Relaxed structures: TiSnS2Se2

In a sheet of TiSnS2Se2, a fraction x of the Ti atoms was replaced by Zr. Every composition used one cell of 12 atoms with 2 of these sites, and the atoms and the in-plane lattice relaxed.

A sheet of TiSnS2Se2, relaxed in PBEsol (VASP):
12
Lattice="0 -7.0289 0 6.429 3.5145 0 0 0 16.0334" pbc="T T F"
S 2.085 -3.514 6.55
S 5.353 -1.757 6.52
S 2.085 0 6.55
S 5.353 1.757 6.52
Ti 0 -3.514 7.693
Ti 0 0 7.693
Sn 3.158 -5.272 8.094
Sn 3.158 -1.757 8.094
Se 0.892 -5.272 9.464
Se 4.584 -3.514 9.532
Se 0.892 -1.757 9.464
Se 4.584 0 9.532

A sheet of TiSnS2Se2, relaxed in WC (GPAW):
12
Lattice="0 -7.0384 0 6.4313 3.5192 0 0 0 16.0334" pbc="T T F"
S 2.087 -3.519 6.549
S 5.356 -1.76 6.519
S 2.087 0 6.549
S 5.356 1.76 6.519
Ti 0 -3.519 7.696
Ti 0 0 7.696
Sn 3.16 -5.279 8.091
Sn 3.16 -1.76 8.091
Se 0.896 -5.279 9.466
Se 4.579 -3.519 9.532
Se 0.896 -1.76 9.466
Se 4.579 0 9.532

A sheet of ZrTiSn2S4Se4, relaxed in r2SCAN (VASP):
12
Lattice="0 -7.3464 0 6.5134 3.6732 0 0 0 16.0585" pbc="T T F"
S 2.27 -3.673 6.501
S 5.437 -1.925 6.511
S 5.437 1.925 6.511
S 2.157 0 6.585
Zr 0.029 -3.673 7.702
Ti 0.011 0 7.752
Sn 3.199 -5.505 8.084
Sn 3.199 -1.841 8.084
Se 0.946 -5.556 9.475
Se 4.496 -3.673 9.505
Se 0.946 -1.791 9.475
Se 4.438 0 9.532

A sheet of ZrTiSn2S4Se4, relaxed in PBEsol (VASP):
12
Lattice="0 -7.1486 0 6.5151 3.5743 0 0 0 16.0585" pbc="T T F"
S 2.249 -3.574 6.511
S 5.39 -1.874 6.48
S 5.39 1.874 6.48
S 2.12 0 6.6
Zr 0.017 -3.574 7.651
Ti 6.501 -3.574 7.685
Sn 3.194 -5.361 8.123
Sn 3.194 -1.788 8.123
Se 0.915 -5.411 9.487
Se 4.628 -3.574 9.523
Se 0.915 -1.738 9.487
Se 4.578 0 9.567

A sheet of ZrTiSn2S4Se4, relaxed in WC (GPAW):
12
Lattice="0 -7.1571 0 6.5158 3.5786 0 0 0 16.0585" pbc="T T F"
S 2.248 -3.579 6.514
S 5.393 -1.874 6.479
S 5.393 1.874 6.479
S 2.124 0 6.599
Zr 0.016 -3.579 7.651
Ti 6.502 -3.579 7.685
Sn 3.194 -5.367 8.125
Sn 3.194 -1.79 8.125
Se 0.914 -5.416 9.487
Se 4.626 -3.579 9.522
Se 0.914 -1.741 9.487
Se 4.577 0 9.566

A sheet of ZrSnS2Se2, relaxed in r2SCAN (VASP):
12
Lattice="0 -7.4923 0 6.5886 3.7462 0 0 0 16.0938" pbc="T T F"
S 5.466 -1.873 6.499
S 5.466 1.873 6.499
S 2.308 -3.746 6.561
S 2.308 0 6.561
Zr 0.032 -3.746 7.732
Zr 0.032 0 7.732
Sn 3.234 -5.619 8.119
Sn 3.234 -1.873 8.119
Se 0.971 -5.619 9.507
Se 4.461 -3.746 9.544
Se 0.971 -1.873 9.507
Se 4.461 0 9.544

A sheet of ZrSnS2Se2, relaxed in PBEsol (VASP):
12
Lattice="0 -7.367 0 6.5393 3.6835 0 0 0 16.0938" pbc="T T F"
S 5.398 -1.842 6.472
S 5.398 1.842 6.472
S 2.291 -3.683 6.567
S 2.291 0 6.567
Zr 0.026 -3.683 7.681
Zr 0.026 0 7.681
Sn 3.199 -5.525 8.163
Sn 3.199 -1.842 8.163
Se 0.924 -5.525 9.515
Se 0.924 -1.842 9.515
Se 4.51 -3.683 9.563
Se 4.51 0 9.563

A sheet of ZrSnS2Se2, relaxed in WC (GPAW):
12
Lattice="0 -7.3716 0 6.5416 3.6858 0 0 0 16.0938" pbc="T T F"
S 5.404 -1.843 6.473
S 5.404 1.843 6.473
S 2.289 -3.686 6.567
S 2.289 0 6.567
Zr 0.025 -3.686 7.683
Zr 0.025 0 7.683
Sn 3.2 -5.529 8.162
Sn 3.2 -1.843 8.162
Se 0.926 -5.529 9.514
Se 0.926 -1.843 9.514
Se 4.51 -3.686 9.561
Se 4.51 0 9.561
